Hf2TiW3C2 (P3m1)

Hf2TiW3C2 was built from Hf2TiCr3C2 (P3m1; itself made from TiCr3Al2C2 by substitution) by replacing Cr by W.

PBEsol: plane-wave DFT (VASP), gave the structure
PET-OMat-S: machine-learned potential, relaxed for itself
mBEEF: meta-GGA DFT (VASP), relaxed for itself

Computing times, on virtual CPUs of a shared Intel Xeon server
Method | k-points | One run
PBEsol (VASP) | 14×14×3 | not given
r2SCAN (GPAW) | 14×14×3 | 4.4 min on 8 CPUs
mBEEF (VASP) | 14×14×3 | not given
OFR2 (VASP) | 14×14×3 | not given
PET-OMat-S | n/a | under 1 s on 1 CPU
One run is the wall time to compute the 8-atom cell from scratch, at fixed geometry with those k-points, plus any analysis of its bands, orbitals and charges, which differs between methods.

A machine-learned potential finds that this structure, once disturbed, distorts and gains at least 14 meV per atom. The formation energy's elemental references include diamond-cubic C. mBEEF is a meta-GGA that was fitted to molecules, solids and adsorption together. The density of states is a broadened average over interpolated bands, and can be 20% or more from the value at the Fermi level itself.

The crystal is trigonal, P3m1 (No. 156), with a = 3.026 Å, c = 14.750 Å. Its sites are C 1c (2/3, 1/3, 0.4995), 1c (2/3, 1/3, 0.0008); Ti 1b (1/3, 2/3, 0.5792); W 1a (0, 0, 0.4178), 1a (0, 0, 0.0816), 1b (1/3, 2/3, 0.9203); Hf 1b (1/3, 2/3, 0.2490), 1a (0, 0, 0.7519).

Method | Formation energy (eV/atom) | Volume per atom (Å³) | Density of states at E_F (states/eV per atom)
PBEsol | −0.133 | 14.62 | 0.93
PET-OMat-S | −0.132 | 15.05 | n/a
mBEEF | −0.060 | 14.52 | 0.89

It has no band gap in PBEsol, and the states at the Fermi level are mainly W d and Hf d.

At 0 K, PET-OMat-S finds it unstable against strain.